Relaxed structures: TlInS2

Biaxial strain was applied to TlInS2 in the (11-20) plane. Positive strain is tensile. The atoms and the rest of the lattice relaxed, so that the only stress is the imposed one.

TlInS2 (P63/mmc), relaxed in PBEsol (GPAW):
{"group": "P6_3/mmc", "cell": {"a": 3.826, "c": 14.639}, "sites": [["In", "2a", 0, 0, 0], ["S", "4f", "1/3", "2/3", 0.5984], ["Tl", "2c", "1/3", "2/3", 0.25]]}

TlInS2 (P63/mmc), -1% biaxial strain in the (11-20) plane, relaxed in PBEsol (GPAW):
{"group": "Cmcm", "cell": {"a": 3.86, "b": 6.56, "c": 14.493}, "sites": [["In", "4a", 0, 0, 0], ["S", "8f", 0, 0.3337, 0.099], ["Tl", "4c", 0, 0.3306, 0.75]]}

TlInS2 (P63/mmc), +1% biaxial strain in the (11-20) plane, relaxed in PBEsol (GPAW):
{"group": "Cmcm", "cell": {"a": 3.795, "b": 6.693, "c": 14.786}, "sites": [["In", "4a", 0, 0, 0], ["S", "8f", 0, 0.3332, 0.5978], ["Tl", "4c", 0, 0.3354, 0.25]]}

TlInS2 (P63/mmc), +2% biaxial strain in the (11-20) plane, relaxed in PBEsol (GPAW):
{"group": "Cmcm", "cell": {"a": 3.767, "b": 6.759, "c": 14.932}, "sites": [["In", "4a", 0, 0, 0], ["S", "8f", 0, 0.3333, 0.5971], ["Tl", "4c", 0, 0.3368, 0.25]]}

TlInS2 (P63/mmc), +2% biaxial strain in the (11-20) plane, other dimensions held, relaxed in PBEsol (GPAW):
{"group": "Cmcm", "cell": {"a": 3.826, "b": 6.759, "c": 14.932}, "sites": [["In", "4a", 0, 0, 0], ["S", "8f", 0, 0.3335, 0.5966], ["Tl", "4c", 0, 0.3348, 0.25]]}
